Orthorhombic K2Rb3AuO2Te from first principles

K2Rb3AuO2Te was modelled from K5AuO2Te (P4/mmm) by replacing 60% of the K by Rb in an ordered pattern.

The geometry is from HSE06 (our DFT code, 420 eV cutoff) under symmetry constraints. Values from r2SCAN (our DFT code) and the machine-learned potential MACE-MPA-0 follow a separate relaxation.

Computing times, on virtual CPUs of a shared AMD EPYC server
Method | k-points | One run
HSE06 (our DFT code) | 5×5×3 | 1.7 min on 2 CPUs
r2SCAN (our DFT code) | 5×5×3 | 70 s on 1 CPU
r2SCAN+rVV10 (VASP) | 5×5×3 | not given
OFR2 (VASP) | 5×5×3 | not given
r2SCANh (our DFT code) | 3×3×2 | 2 min on 1 CPU
MACE-MPA-0 | n/a | under 1 s on 1 CPU
One run is the wall time to compute the 9-atom cell from scratch, at fixed geometry with those k-points, plus any analysis of its bands, orbitals and charges, which differs between methods. Semilocal runs correct the energies, forces and stresses of r2SCANh (our DFT code) for a coarse k-mesh, and a single run's time leaves them out.

Spin-orbit coupling is left out of the properties listed below, though the crystal holds Te.

Property | Method and value
Band gap (eV) | HSE06 gives 2.36, r2SCAN gives 1.45
Formation energy (eV/atom) | HSE06 gives −1.046, r2SCAN gives −1.183, MACE-MPA-0 gives −1.104
Volume per atom (Å³) | HSE06 gives 32.67, r2SCAN gives 32.32, MACE-MPA-0 gives 32.92
Bulk modulus (GPa) | HSE06 gives 22, r2SCAN gives 23, MACE-MPA-0 gives 23
Shear modulus (GPa) | HSE06 gives 10, r2SCAN gives 11, MACE-MPA-0 gives 11
Debye temperature from elasticity (K) | HSE06 gives 167, r2SCAN gives 172, MACE-MPA-0 gives 176

In HSE06 the gap is indirect. PBEsol+D3(BJ) in the program VASP disagrees on the volume per atom, giving 29.98 Å³.

At 0 K, PBEsol in our DFT code finds no imaginary vibration at the zone centre. Its HSE06 energy of mixing from K5AuO2Te and Rb5AuO2Te in the P4/mmm structure is +8 meV/atom.

The crystal is orthorhombic (Pmm2). Its primitive cell in POSCAR format:
K2Rb3AuO2Te
1.0
5.577 0 0
0 5.6872 0
0 0 9.2711
O K Rb Te Au
2 2 3 1 1
Direct
0 0 0.2862
0 0 0.7175
0 0 0.999
0.5 0 0.744
0 0.5 0.2614
0 0.5 0.7349
0.5 0 0.2602
0.5 0.5 0.9947
0 0 0.5021

Rb has 2 O at 2.80 to 2.85 and 2 Te at 3.68 to 3.76 Å.